Computed properties of C8H12Hg2I4N4O2 (P-1)

C8H12Hg2I4N4O2 was derived from C8H12Hg2I4N4S2 (P-1) by replacing S by O.

We optimised the atoms and lattice with plane-wave PBEsol in our DFT code, keeping the symmetry. We then ran the hybrid HSE06 (VASP) on the result.

Computing times, on virtual CPUs of a shared AMD EPYC server
Method | k-points | One run
PBEsol (our DFT code) | 4×2×2 | 77 s on 1 CPU
r2SCAN (VASP) | 4×2×2 | not given
HSE06 (VASP) | 3×2×2 | not given
HISS (our DFT code) | 3×2×2 | 2.5 min on 2 CPUs
One run is the wall time to compute the 32-atom cell from scratch, at fixed geometry with those k-points, plus any analysis of its bands, orbitals and charges, which differs between methods. Semilocal runs correct the energies, forces and stresses of HSE06 (VASP) and HISS (our DFT code) for a coarse k-mesh, and a single run's time leaves them out.

An atom moved by 1.3 Å as the cell relaxed, so its bonds may not be those that it was built with. The cell's proportions changed by 53% as it relaxed. Spin-orbit coupling is left out of the properties listed below, though the crystal holds Hg and I. The formation energy's elemental references include diamond-cubic C and the I2 molecule. The HSE06 k-mesh is coarse, which can put its gap about 0.05 eV off.

Band gap (eV): PBEsol gives 1.68, HSE06 gives 2.76
Formation energy (eV/atom): PBEsol gives −0.330
Volume per atom (Å³): PBEsol gives 18.16
Highest TO phonon at Γ (cm⁻¹): PBEsol gives 3187

In PBEsol the gap is nearly direct; the conduction edge is mainly Hg s and I p. The machine-learned potential MACE-MPA-0 has no result, as it relaxes the crystal to another structure.

At 0 K, PBEsol finds no imaginary vibration at the zone centre.

The crystal is triclinic, P-1 (No. 2), with a = 7.084 Å, b = 9.261 Å, c = 9.776 Å, α = 73.2°, β = 82.1°, γ = 71.3°. Its sites are H 2i (0.434, 0.037, 0.705), 2i (0.318, 0.138, 0.072), 2i (0.816, 0.249, 0.363), 2i (0.710, 0.101, 0.478), 2i (0.905, 0.050, 0.346), 2i (0.617, 0.587, 0.003); C 2i (0.563, 0.332, 0.173), 2i (0.535, 0.086, 0.236), 2i (0.414, 0.173, 0.126), 2i (0.773, 0.143, 0.369); N 2i (0.627, 0.185, 0.264), 2i (0.430, 0.324, 0.089); O 2i (0.618, 0.451, 0.169); I 2i (0.121, 0.833, 0.148), 2i (0.276, 0.389, 0.540); Hg 2i (0.411, 0.632, 0.313).